Relaxed structures: ScCu2GaO4

Hydrostatic pressure was applied to ScCu2GaO4. The atoms and the lattice relaxed at each pressure.

ScCu2GaO4 (P-3m1), relaxed in r2SCAN (VASP):
{"group": "P-3m1", "cell": {"a": 3.099, "c": 11.449}, "sites": [["Cu", "2d", "1/3", "2/3", 0.2539], ["Ga", "1b", 0, 0, 0.5], ["O", "2d", "1/3", "2/3", 0.0938], ["O", "2d", "1/3", "2/3", 0.4156], ["Sc", "1a", 0, 0, 0]]}

ScCu2GaO4 (P-3m1), relaxed in AM05 (SIESTA):
{"group": "P-3m1", "cell": {"a": 3.092, "c": 11.433}, "sites": [["Cu", "2d", "1/3", "2/3", 0.2529], ["Ga", "1b", 0, 0, 0.5], ["O", "2d", "1/3", "2/3", 0.0927], ["O", "2d", "1/3", "2/3", 0.4145], ["Sc", "1a", 0, 0, 0]]}

ScCu2GaO4 (P-3m1), at 4 GPa, relaxed in r2SCAN (VASP):
{"group": "P-3m1", "cell": {"a": 3.065, "c": 11.414}, "sites": [["Cu", "2d", "1/3", "2/3", 0.2541], ["Ga", "1b", 0, 0, 0.5], ["O", "2d", "1/3", "2/3", 0.0945], ["O", "2d", "1/3", "2/3", 0.4153], ["Sc", "1a", 0, 0, 0]]}

ScCu2GaO4 (P-3m1), at 4 GPa, relaxed in PBEsol (VASP):
{"group": "P-3m1", "cell": {"a": 3.056, "c": 11.36}, "sites": [["Cu", "2d", "1/3", "2/3", 0.2535], ["Ga", "1b", 0, 0, 0.5], ["O", "2d", "1/3", "2/3", 0.0942], ["O", "2d", "1/3", "2/3", 0.4145], ["Sc", "1a", 0, 0, 0]]}

ScCu2GaO4 (P-3m1), at 4 GPa, relaxed in AM05 (SIESTA):
{"group": "P-3m1", "cell": {"a": 3.056, "c": 11.399}, "sites": [["Cu", "2d", "1/3", "2/3", 0.2531], ["Ga", "1b", 0, 0, 0.5], ["O", "2d", "1/3", "2/3", 0.0934], ["O", "2d", "1/3", "2/3", 0.4141], ["Sc", "1a", 0, 0, 0]]}

ScCu2GaO4 (P-3m1), at 8 GPa, relaxed in r2SCAN (VASP):
{"group": "P-3m1", "cell": {"a": 3.033, "c": 11.384}, "sites": [["Cu", "2d", "1/3", "2/3", 0.2542], ["Ga", "1b", 0, 0, 0.5], ["O", "2d", "1/3", "2/3", 0.095], ["O", "2d", "1/3", "2/3", 0.4149], ["Sc", "1a", 0, 0, 0]]}

ScCu2GaO4 (P-3m1), at 8 GPa, relaxed in PBEsol (VASP):
{"group": "P-3m1", "cell": {"a": 3.023, "c": 11.333}, "sites": [["Cu", "2d", "1/3", "2/3", 0.2536], ["Ga", "1b", 0, 0, 0.5], ["O", "2d", "1/3", "2/3", 0.0948], ["O", "2d", "1/3", "2/3", 0.4142], ["Sc", "1a", 0, 0, 0]]}

ScCu2GaO4 (P-3m1), at 12 GPa, relaxed in r2SCAN (VASP):
{"group": "P-3m1", "cell": {"a": 3.005, "c": 11.357}, "sites": [["Cu", "2d", "1/3", "2/3", 0.2544], ["Ga", "1b", 0, 0, 0.5], ["O", "2d", "1/3", "2/3", 0.0956], ["O", "2d", "1/3", "2/3", 0.4146], ["Sc", "1a", 0, 0, 0]]}
